Crystal record: ZrPdGe2Si2 (C2)

This crystal was built from TiNiGe2Si2 (C2; itself made from TiSi2 by substitution) by replacing Ti by Zr, then replacing Ni by Pd.

We optimised the atoms and lattice with plane-wave PBEsol in our DFT code, keeping the symmetry. For comparison we relaxed it with the machine-learned potential MACE-MPA-0 and r2SCAN+rVV10 (our DFT code).

Computing times, on virtual CPUs of a shared Intel Xeon (Granite Rapids) server
Method | k-points | One run
PBEsol (our DFT code) | 10×10×9 | 3 min on 2 CPUs
r2SCAN+rVV10 (our DFT code) | 10×10×9 | 2.4 min on 2 CPUs
MACE-MPA-0 | n/a | under 1 s on 1 CPU
One run is the wall time to compute the 6-atom cell from scratch, at fixed geometry with those k-points, plus any analysis of its bands, orbitals and charges, which differs between methods.

A machine-learned potential finds that this structure, once disturbed, distorts and gains at least 40 meV per atom. The density of states is a broadened average over interpolated bands, and can be 20% or more from the value at the Fermi level itself.

The crystal is monoclinic (C2). Its primitive cell in extended XYZ format, in Å:
6
Lattice="2.5544 -4.1092 0.0099 2.5544 4.1092 0.0099 -2.5381 0 4.5953" pbc="T T T"
Si 2.554 2.658 0.01
Si 1.285 0.74 2.308
Zr 1.285 -2.02 2.308
Pd 2.554 0.061 0.01
Ge 2.554 -2.76 0.01
Ge 1.285 3.376 2.308

Property | PBEsol | MACE-MPA-0 | r2SCAN+rVV10
Formation energy (eV/atom) | −0.302 | −0.219 | −0.157
Volume per atom (Å³) | 16.11 | 16.77 | 16.36
Density of states at E_F (states/eV per atom) | 0.51 | n/a | 0.48

It has no band gap in PBEsol. In GPAW, PBEsol gives a density of states at E_F of 0.60 states/eV per atom.

At 0 K, MACE-MPA-0 finds it unstable, with imaginary vibration at the zone centre (down to 70i cm⁻¹).